Orthorhombic SrCaTa2O6 from first principles

This crystal was derived from SrCaRu2O6 (Amm2; itself made from SrRuO3 by substitution) by replacing Ru by Ta.

How was it computed?
Structure relaxed by PBEsol in the program Quantum ESPRESSO. Relaxed separately: the machine-learned potential SevenNet-0.

Computing times, on virtual CPUs of a shared server
Method | k-points | One run
PBEsol (Quantum ESPRESSO) | 4×11×11 | 2.8 min on 16 CPUs
TPSS (VASP) | 4×11×11 | not given
SevenNet-0 | n/a | under 1 s on 1 CPU
One run is the wall time to compute the 10-atom cell from scratch, at fixed geometry with those k-points, plus any analysis of its bands, orbitals and charges, which differs between methods.

The density of states is a broadened average over interpolated bands, and can be 20% or more from the value at the Fermi level itself.

Where are the atoms?
The crystal is orthorhombic (Amm2). Its primitive cell in fractional coordinates:
a, b, c = 7.441, 5.463, 5.463 Å; α, β, γ = 32.63°, 90°, 90°
O 0.5 0.08 0.08
O 0 0.9464 0.9464
O 0.6872 0.3686 0.3686
O 0.7986 0.6242 0.6242
O 0.3128 0.3686 0.3686
O 0.2014 0.6242 0.6242
Ca 0.5 0.7456 0.7456
Sr 0 0.2497 0.2497
Ta 0.2579 0.9963 0.9963
Ta 0.7421 0.9963 0.9963

What does the calculation predict?
Property | PBEsol | SevenNet-0
Formation energy (eV/atom) | −2.886 | −2.766
Volume per atom (Å³) | 11.98 | 12.63
Bulk modulus (GPa) | n/a | 129
Density of states at E_F (states/eV per atom) | 0.25 | n/a

It has no band gap in PBEsol, and the states at the Fermi level are mainly Ta d.

What is known of its stability?
At 0 K, SevenNet-0 finds it unstable, with imaginary vibration in a supercell of 80 atoms (down to 131i cm⁻¹).